Relaxed structures: CoSi

The outermost plane of Co on both faces of a (001) film of CoSi was replaced by Fe, Ni or Ru. The film has 16 atoms in its cell. They relaxed, at the in-plane lattice that an earlier step gave it.

A (001) film of CoSi, about 9 Å thick, relaxed in PBEsol (VASP):
16
Lattice="4.3851 0 0 0 4.3851 0 0 0 20.4944" pbc="T T F"
Si 2.905 1.597 6.605
Co 3.704 3.778 6.643
Si 1.504 3.722 7.239
Co 0.672 1.562 7.43
Co 2.821 0.658 8.727
Si 3.697 2.888 8.744
Si 0.681 0.68 9.546
Co 1.556 2.837 9.594
Si 2.873 1.512 10.949
Co 3.749 3.741 10.9
Co 0.628 1.535 11.767
Si 1.504 3.69 11.75
Co 2.865 0.631 13.064
Si 3.697 2.856 13.256
Si 0.712 0.596 13.89
Co 1.512 2.799 13.851

A (001) film of CoSi, about 9 Å thick, with Fe for the outermost Co, spin-polarized, relaxed in PBEsol (VASP):
16
Lattice="4.3851 0 0 0 4.3851 0 0 0 20.2805" pbc="T T F"
Si 2.904 1.604 6.488
Fe 3.711 3.792 6.471
Si 1.51 3.714 7.133
Co 0.672 1.561 7.349
Co 2.81 0.664 8.616
Si 3.692 2.908 8.605
Si 0.679 0.684 9.444
Co 1.563 2.833 9.501
Si 2.871 1.508 10.837
Co 3.755 3.745 10.779
Co 0.617 1.529 11.665
Si 1.499 3.67 11.675
Co 2.865 0.632 12.931
Si 3.703 2.864 13.148
Si 0.711 0.589 13.793
Fe 1.519 2.786 13.81

A (001) film of CoSi, about 9 Å thick, with Ni for the outermost Co, relaxed in PBEsol (VASP):
16
Lattice="4.3851 0 0 0 4.3851 0 0 0 20.2805" pbc="T T F"
Si 2.879 1.596 6.474
Ni 3.728 3.785 6.536
Si 1.523 3.734 7.123
Co 0.656 1.577 7.304
Co 2.827 0.647 8.628
Si 3.697 2.862 8.666
Si 0.679 0.674 9.423
Co 1.551 2.836 9.484
Co 3.744 3.741 10.797
Si 2.872 1.518 10.858
Si 1.504 3.715 11.614
Co 0.634 1.546 11.652
Co 2.848 0.616 12.977
Si 3.716 2.843 13.157
Ni 1.536 2.793 13.744
Si 0.686 0.597 13.806

A (001) film of CoSi, about 9 Å thick, with Ru for the outermost Co, relaxed in PBEsol (VASP):
16
Lattice="4.3851 0 0 0 4.3851 0 0 0 20.2805" pbc="T T F"
Ru 3.702 3.784 6.316
Si 2.853 1.591 6.471
Si 1.498 3.701 7.193
Co 0.693 1.549 7.367
Co 2.829 0.66 8.619
Si 3.703 2.899 8.598
Si 0.69 0.695 9.46
Co 1.572 2.85 9.497
Si 2.883 1.497 10.82
Co 3.765 3.727 10.784
Co 0.636 1.533 11.662
Si 1.511 3.679 11.682
Co 2.886 0.644 12.913
Si 3.69 2.876 13.088
Si 0.661 0.601 13.809
Ru 1.51 2.794 13.965
